Relaxed structures: TiSnSe4

In TiSnSe4, every Ti atom was replaced by Zr or Mo. Each began in the structure of TiSnSe4, and the atoms and the lattice relaxed within its symmetry.

TiSnSe4 (P2/m), relaxed in rev-vdW-DF2 (VASP) (doubtful):
{"group": "P2/m", "cell": {"a": 5.946, "b": 3.66, "c": 6.663, "beta": 90.03}, "sites": [["Se", "2m", 0.2554, 0, 0.3483], ["Se", "2n", 0.2633, 0.5, 0.8087], ["Sn", "1a", 0, 0, 0], ["Ti", "1f", 0, 0.5, 0.5]]}

ZrSnSe4 (P2/m), relaxed in rev-vdW-DF2 (VASP):
{"group": "P2/m", "cell": {"a": 6.064, "b": 3.793, "c": 6.765, "beta": 92.04}, "sites": [["Se", "2m", 0.2635, 0, 0.665], ["Se", "2n", 0.2617, 0.5, 0.1784], ["Sn", "1a", 0, 0, 0], ["Zr", "1f", 0, 0.5, 0.5]]}

ZrSnSe4 (P2/m), held on the lattice of TiSnSe4, relaxed in rev-vdW-DF2 (VASP):
{"group": "P2/m", "cell": {"a": 5.949, "b": 3.659, "c": 6.663, "beta": 90.03}, "sites": [["Se", "2m", 0.2741, 0, 0.3399], ["Se", "2n", 0.2708, 0.5, 0.8268], ["Sn", "1a", 0, 0, 0], ["Zr", "1f", 0, 0.5, 0.5]]}
